Crystal record: Cu2GeSSe2 (Cmc21)

The starting structure is a calculated one from the Alexandria database (agm004751150).

How was it computed?
HSE06: hybrid DFT, gave the structure
r2SCAN: meta-GGA DFT, relaxed for itself
HSEsol+SOC: hybrid DFT, at the HSE06 geometry
PET-OMat-S: machine-learned potential, relaxed for itself

Computing times, on virtual CPUs of a shared AMD EPYC server
Method | k-points | One run
HSE06 | 4×4×4 | 1.8 min on 4 CPUs
r2SCAN | 4×4×4 | 1.7 min on 1 CPU
r2SCAN+rVV10 | 4×4×4 | 56 s on 1 CPU
HSEsol+SOC | 3×3×3 | 3.9 min on 6 CPUs
PET-OMat-S | n/a | under 1 s on 1 CPU
One run is the wall time to compute the 12-atom cell from scratch, at fixed geometry with those k-points, plus any analysis of its bands, orbitals and charges, which differs between methods. Semilocal runs correct the energies, forces and stresses of HSEsol+SOC for a coarse k-mesh, and a single run's time leaves them out.

The formation energy's elemental references include the S8 molecule. HSEsol is HSE06's screened hybrid on PBEsol in place of PBE.

What does the calculation predict?
Band gap (eV): HSE06 gives 1.12, r2SCAN gives 0.31, HSEsol+SOC gives 1.03
Formation energy (eV/atom): HSE06 gives −0.364, r2SCAN gives −0.317, PET-OMat-S gives −0.253
Volume per atom (Å³): HSE06 gives 20.73, r2SCAN gives 20.40, PET-OMat-S gives 21.04
Bulk modulus (GPa): PET-OMat-S gives 63
Harmonic-mean electron mass (m_e): r2SCAN gives 0.074, HSEsol+SOC gives 0.127
Harmonic-mean hole mass (m_e): HSEsol+SOC gives 0.38

In HSE06 the gap is direct.

What is known of its stability?
At 0 K, PBEsol in a DFT program finds no imaginary vibration at the zone centre.

Where are the atoms?
{"space_group": "Cmc21 (No. 36)", "abc_angstrom": [11.668, 6.716, 6.349], "angles": [90, 90, 90], "sites": [["S", "4a", 0, 0.3434, 0.1379], ["Cu", "8b", 0.3463, 0.3276, 0.4992], ["Ge", "4a", 0, 0.6658, 0.0111], ["Se", "8b", 0.3337, 0.3278, 0.1192]]}

Cu has 1 S at 2.30 and 3 Se at 2.42 to 2.47 Å; Ge has 2 S at 2.31 to 2.37 and 2 Se at 2.33 Å.